Relaxed structures: CdZnSSe

In strained CdZnSSe, one S atom in 9 was replaced by N or I. All runs used one cell of 36 atoms, in which the atoms and the lattice normal to the strained plane relaxed.

CdZnSSe (P3m1), under -1% of biaxial strain in the (0001) plane (on the ordered crystal's own axes), relaxed in PBE (VASP):
{"group": "P3m1", "cell": {"a": 4.079, "c": 6.812}, "sites": [["Cd", "1c", "2/3", "1/3", 0.9962], ["S", "1a", 0, 0, 0.8561], ["Se", "1c", "2/3", "1/3", 0.3886], ["Zn", "1a", 0, 0, 0.5109]]}

N substituting for S in CdZnSSe (P3m1), under -1% of biaxial strain in the (0001) plane (on the ordered crystal's own axes), 1 in 9, spin-polarized, relaxed in PBE (VASP):
{"group": "R3m", "cell": {"a": 12.236, "c": 20.172}, "sites": [["Cd", "9b", 0.0967, 0.1935, 0.3242], ["Cd", "9b", 0.1104, 0.5552, 0.3316], ["Cd", "9b", 0.1107, 0.5553, 0.6659], ["N", "3a", 0, 0, 0.2848], ["S", "3a", 0, 0, 0.619], ["S", "3a", 0, 0, 0.9527], ["S", "18c", 0.0015, 0.3308, 0.2865], ["Se", "9b", 0.109, 0.218, 0.1319], ["Se", "9b", 0.1104, 0.2208, 0.4596], ["Se", "9b", 0.1106, 0.5553, 0.4635], ["Zn", "3a", 0, 0, 0.1884], ["Zn", "3a", 0, 0, 0.5031], ["Zn", "3a", 0, 0, 0.8365], ["Zn", "18c", 0.0021, 0.3351, 0.1702]]}

I substituting for S in CdZnSSe (P3m1), under -1% of biaxial strain in the (0001) plane (on the ordered crystal's own axes), 1 in 9, relaxed in PBE (VASP):
{"group": "R3m", "cell": {"a": 12.236, "c": 20.928}, "sites": [["Cd", "9b", 0.0771, 0.5386, 0.0076], ["Cd", "9b", 0.1102, 0.5551, 0.6645], ["Cd", "9b", 0.1104, 0.2208, 0.6662], ["I", "3a", 0, 0, 0.284], ["S", "3a", 0, 0, 0.6173], ["S", "3a", 0, 0, 0.9519], ["S", "18c", 0.0022, 0.3341, 0.6172], ["Se", "9b", 0.1062, 0.5531, 0.7933], ["Se", "9b", 0.1095, 0.5547, 0.1324], ["Se", "9b", 0.1105, 0.221, 0.7959], ["Zn", "3a", 0, 0, 0.1491], ["Zn", "3a", 0, 0, 0.5047], ["Zn", "3a", 0, 0, 0.8388], ["Zn", "18c", 0.0008, 0.3363, 0.5044]]}
